ScPd6Bi (P4/mmm)

This crystal was built from ScPd6Sb (P4/mmm) by replacing Sb by Bi.

r2SCAN: meta-GGA DFT (VASP), gave the structure
PBEsol: plane-wave DFT (VASP), relaxed for itself
SevenNet-l3i5: machine-learned potential, relaxed for itself
BEEF-vdW: plane-wave DFT (VASP), relaxed for itself

Computing times, on virtual CPUs of a shared Intel Xeon server
Method | k-points | One run
r2SCAN (VASP) | 7×7×10 | not given
r2SCAN (GPAW) | 7×7×10 | 6.7 min on 8 CPUs
PBEsol (VASP) | 7×7×10 | not given
BEEF-vdW (VASP) | 7×7×10 | not given
HSE06 (VASP) | 6×6×8 | not given
HSEsol (VASP) | 6×6×8 | not given
SevenNet-l3i5 | n/a | under 1 s on 1 CPU
One run is the wall time to compute the 8-atom cell from scratch, at fixed geometry with those k-points, plus any analysis of its bands, orbitals and charges, which differs between methods. HSE06 (VASP) takes its exact exchange from every second k-point along each axis. HSEsol (VASP) takes its exact exchange from every second k-point along each axis.

BEEF-vdW is a GGA with nonlocal correlation for dispersion forces, fitted with surface chemistry in mind. The density of states is a broadened average over interpolated bands, and can be 20% or more from the value at the Fermi level itself.

The crystal is tetragonal (P4/mmm). Its primitive cell in extended XYZ format, in Å:
8
Lattice="0 0 5.7125 -5.7125 0 0 0 -4.0427 0" pbc="T T T"
Sc 0 0 0
Pd -2.856 0 0
Pd 0 0 2.856
Pd -1.38 -2.021 1.38
Pd -4.332 -2.021 4.332
Pd -1.38 -2.021 4.332
Pd -4.332 -2.021 1.38
Bi -2.856 0 2.856

At 0 K, SevenNet-l3i5 finds no imaginary vibration in a supercell of 64 atoms.

Formation energy (eV/atom): r2SCAN gives −0.552, PBEsol gives −0.559, SevenNet-l3i5 gives −0.545, BEEF-vdW gives −0.538
Volume per atom (Å³): r2SCAN gives 16.49, PBEsol gives 16.03, SevenNet-l3i5 gives 17.01, BEEF-vdW gives 17.27
Bulk modulus (GPa): SevenNet-l3i5 gives 144
Density of states at E_F (states/eV per atom): r2SCAN gives 0.32, PBEsol gives 0.29, BEEF-vdW gives 0.36

It has no band gap in r2SCAN. It has none in HSE06 or HSEsol either.